Relaxed structures: InGaP2

In InGaP2, every In atom was replaced by B or Al. Each began in the structure of InGaP2, and the atoms and the lattice relaxed within its symmetry.

InGaP2 (P-4m2), relaxed in PBE+D3(BJ) (SIESTA):
{"group": "P-4m2", "cell": {"a": 4.019, "c": 5.732}, "sites": [["Ga", "1a", 0, 0, 0], ["In", "1c", 0.5, 0.5, 0.5], ["P", "2g", 0, 0.5, 0.2292]]}

BGaP2 (P-4m2), relaxed in PBE+D3(BJ) (SIESTA):
{"group": "P-4m2", "cell": {"a": 3.487, "c": 5.166}, "sites": [["B", "1c", 0.5, 0.5, 0.5], ["Ga", "1a", 0, 0, 0], ["P", "2g", 0, 0.5, 0.2915]]}

AlGaP2 (P-4m2), relaxed in PBE+D3(BJ) (SIESTA):
{"group": "P-4m2", "cell": {"a": 3.873, "c": 5.467}, "sites": [["Al", "1c", 0.5, 0.5, 0.5], ["Ga", "1a", 0, 0, 0], ["P", "2g", 0, 0.5, 0.252]]}
